Relaxed structures: Al

In pure Al, a fraction x of the Al atoms was replaced by Ag. Every composition used one cell of 4 atoms, and the atoms and the lattice relaxed.

Al3Ag (Pm-3m), relaxed in PBEsol (VASP):
{"group": "Pm-3m", "cell": {"a": 4.034}, "sites": [["Ag", "1a", 0, 0, 0], ["Al", "3c", 0, 0.5, 0.5]]}

AlAg (P4/mmm), relaxed in PBEsol (VASP):
{"group": "P4/mmm", "cell": {"a": 2.866, "c": 3.94}, "sites": [["Ag", "1a", 0, 0, 0], ["Al", "1d", 0.5, 0.5, 0.5]]}

AlAg3 (Pm-3m), relaxed in PBEsol (VASP):
{"group": "Pm-3m", "cell": {"a": 4.017}, "sites": [["Ag", "3d", 0, 0, 0.5], ["Al", "1b", 0.5, 0.5, 0.5]]}
